Relaxed structures: Ir2Ni2Ge3Si

Biaxial strain was applied to Ir2Ni2Ge3Si in the (010) plane. Positive strain is tensile. Indices refer to the conventional cell of the ordered crystal (Pm). The atoms and the rest of the lattice relaxed, so that the only stress is the imposed one.

Ir2Ni2Ge3Si (Pm), -1.5% biaxial strain in the (010) plane, relaxed in r2SCAN (VASP):
{"group": "Pm", "cell": {"a": 5.166, "b": 3.629, "c": 6.052, "beta": 90.25}, "sites": [["Ge", "1a", 0.1826, 0, 0.5907], ["Ge", "1a", 0.7011, 0, 0.9184], ["Ge", "1b", 0.2983, 0.5, 0.0817], ["Ir", "1a", 0.511, 0, 0.3018], ["Ir", "1b", 0.5006, 0.5, 0.6974], ["Ni", "1a", 0.0061, 0, 0.2201], ["Ni", "1b", 0.9922, 0.5, 0.7823], ["Si", "1b", 0.8081, 0.5, 0.4077]]}

Ir2Ni2Ge3Si (Pm), -1.5% biaxial strain in the (010) plane, relaxed in PBEsol (VASP):
{"group": "Pm", "cell": {"a": 5.145, "b": 3.634, "c": 6.002, "beta": 90.22}, "sites": [["Ge", "1a", 0.1803, 0, 0.5937], ["Ge", "1a", 0.7005, 0, 0.9167], ["Ge", "1b", 0.2989, 0.5, 0.0835], ["Ir", "1a", 0.5124, 0, 0.304], ["Ir", "1b", 0.4991, 0.5, 0.6951], ["Ni", "1a", 0.0082, 0, 0.2172], ["Ni", "1b", 0.9902, 0.5, 0.7853], ["Si", "1b", 0.8104, 0.5, 0.4045]]}

Ir2Ni2Ge3Si (Pm), -1.5% biaxial strain in the (010) plane, relaxed in LDA (SIESTA):
{"group": "Pm", "cell": {"a": 5.122, "b": 3.617, "c": 5.955, "beta": 90.14}, "sites": [["Ge", "1a", 0.179, 0, 0.5952], ["Ge", "1a", 0.7034, 0, 0.9161], ["Ge", "1b", 0.2954, 0.5, 0.0839], ["Ir", "1a", 0.5134, 0, 0.305], ["Ir", "1b", 0.4995, 0.5, 0.6935], ["Ni", "1a", 0.0085, 0, 0.2176], ["Ni", "1b", 0.9896, 0.5, 0.7857], ["Si", "1b", 0.8111, 0.5, 0.403]]}

Ir2Ni2Ge3Si (Pm), +1.5% biaxial strain in the (010) plane, relaxed in r2SCAN (VASP):
{"group": "Pm", "cell": {"a": 5.324, "b": 3.505, "c": 6.236, "beta": 90.25}, "sites": [["Ge", "1a", 0.186, 0, 0.5816], ["Ge", "1a", 0.7007, 0, 0.9265], ["Ge", "1b", 0.2994, 0.5, 0.0731], ["Ir", "1a", 0.5084, 0, 0.3006], ["Ir", "1b", 0.5041, 0.5, 0.6987], ["Ni", "1a", 0.0025, 0, 0.2198], ["Ni", "1b", 0.9946, 0.5, 0.7838], ["Si", "1b", 0.8043, 0.5, 0.416]]}

Ir2Ni2Ge3Si (Pm), +1.5% biaxial strain in the (010) plane, relaxed in PBEsol (VASP):
{"group": "Pm", "cell": {"a": 5.302, "b": 3.497, "c": 6.185, "beta": 90.22}, "sites": [["Ge", "1a", 0.1836, 0, 0.5838], ["Ge", "1a", 0.701, 0, 0.9258], ["Ge", "1b", 0.299, 0.5, 0.0738], ["Ir", "1a", 0.5095, 0, 0.3026], ["Ir", "1b", 0.5027, 0.5, 0.6967], ["Ni", "1a", 0.0046, 0, 0.2167], ["Ni", "1b", 0.9926, 0.5, 0.7869], ["Si", "1b", 0.807, 0.5, 0.4138]]}

Ir2Ni2Ge3Si (Pm), +1.5% biaxial strain in the (010) plane, relaxed in LDA (SIESTA):
{"group": "Pm", "cell": {"a": 5.278, "b": 3.467, "c": 6.136, "beta": 90.14}, "sites": [["Ge", "1a", 0.1812, 0, 0.5843], ["Ge", "1a", 0.7043, 0, 0.9256], ["Ge", "1b", 0.2958, 0.5, 0.0738], ["Ir", "1a", 0.5104, 0, 0.3037], ["Ir", "1b", 0.5032, 0.5, 0.695], ["Ni", "1a", 0.0046, 0, 0.2161], ["Ni", "1b", 0.992, 0.5, 0.7885], ["Si", "1b", 0.8086, 0.5, 0.413]]}

Ir2Ni2Ge3Si (Pm), +3% biaxial strain in the (010) plane, relaxed in r2SCAN (VASP):
{"group": "Pm", "cell": {"a": 5.402, "b": 3.424, "c": 6.328, "beta": 90.25}, "sites": [["Ge", "1a", 0.1858, 0, 0.5762], ["Ge", "1a", 0.7018, 0, 0.9305], ["Ge", "1b", 0.2987, 0.5, 0.0687], ["Ir", "1a", 0.5072, 0, 0.2999], ["Ir", "1b", 0.5056, 0.5, 0.6991], ["Ni", "1a", 0.0005, 0, 0.2185], ["Ni", "1b", 0.9959, 0.5, 0.7859], ["Si", "1b", 0.8046, 0.5, 0.4211]]}

Ir2Ni2Ge3Si (Pm), +3% biaxial strain in the (010) plane, relaxed in PBEsol (VASP):
{"group": "Pm", "cell": {"a": 5.38, "b": 3.404, "c": 6.277, "beta": 90.22}, "sites": [["Ge", "1a", 0.1829, 0, 0.5775], ["Ge", "1a", 0.702, 0, 0.9306], ["Ge", "1b", 0.2983, 0.5, 0.0689], ["Ir", "1a", 0.5084, 0, 0.3022], ["Ir", "1b", 0.5041, 0.5, 0.6969], ["Ni", "1a", 0.0026, 0, 0.2145], ["Ni", "1b", 0.9938, 0.5, 0.7896], ["Si", "1b", 0.8078, 0.5, 0.4198]]}

Ir2Ni2Ge3Si (Pm), +3% biaxial strain in the (010) plane, relaxed in LDA (SIESTA):
{"group": "Pm", "cell": {"a": 5.356, "b": 3.374, "c": 6.227, "beta": 90.14}, "sites": [["Ge", "1a", 0.1809, 0, 0.5783], ["Ge", "1a", 0.7048, 0, 0.9304], ["Ge", "1b", 0.2956, 0.5, 0.0689], ["Ir", "1a", 0.5093, 0, 0.3033], ["Ir", "1b", 0.5046, 0.5, 0.6953], ["Ni", "1a", 0.0025, 0, 0.214], ["Ni", "1b", 0.9933, 0.5, 0.7912], ["Si", "1b", 0.8089, 0.5, 0.4185]]}

Ir2Ni2Ge3Si (Pm), +3% biaxial strain in the (010) plane, other dimensions held, relaxed in r2SCAN (VASP):
{"group": "Pm", "cell": {"a": 5.402, "b": 3.565, "c": 6.328, "beta": 90.25}, "sites": [["Ge", "1a", 0.1919, 0, 0.582], ["Ge", "1a", 0.7004, 0, 0.9253], ["Ge", "1b", 0.2995, 0.5, 0.074], ["Ir", "1a", 0.5069, 0, 0.299], ["Ir", "1b", 0.5066, 0.5, 0.7], ["Ni", "1a", 0.9993, 0, 0.2243], ["Ni", "1b", 0.9974, 0.5, 0.7799], ["Si", "1b", 0.7979, 0.5, 0.4154]]}

Ir2Ni2Ge3Si (Pm), +3% biaxial strain in the (010) plane, other dimensions held, relaxed in PBEsol (VASP):
{"group": "Pm", "cell": {"a": 5.38, "b": 3.565, "c": 6.277, "beta": 90.22}, "sites": [["Ge", "1a", 0.1899, 0, 0.5844], ["Ge", "1a", 0.7011, 0, 0.9244], ["Ge", "1b", 0.2986, 0.5, 0.0751], ["Ir", "1a", 0.5082, 0, 0.3009], ["Ir", "1b", 0.5051, 0.5, 0.6982], ["Ni", "1a", 0.0018, 0, 0.2214], ["Ni", "1b", 0.9951, 0.5, 0.7825], ["Si", "1b", 0.8002, 0.5, 0.413]]}

Ir2Ni2Ge3Si (Pm), +3% biaxial strain in the (010) plane, other dimensions held, relaxed in LDA (SIESTA):
{"group": "Pm", "cell": {"a": 5.356, "b": 3.545, "c": 6.227, "beta": 90.14}, "sites": [["Ge", "1a", 0.1878, 0, 0.5856], ["Ge", "1a", 0.705, 0, 0.9237], ["Ge", "1b", 0.2944, 0.5, 0.0758], ["Ir", "1a", 0.5091, 0, 0.3021], ["Ir", "1b", 0.5058, 0.5, 0.6963], ["Ni", "1a", 0.0016, 0, 0.2212], ["Ni", "1b", 0.9946, 0.5, 0.7839], ["Si", "1b", 0.8015, 0.5, 0.4115]]}
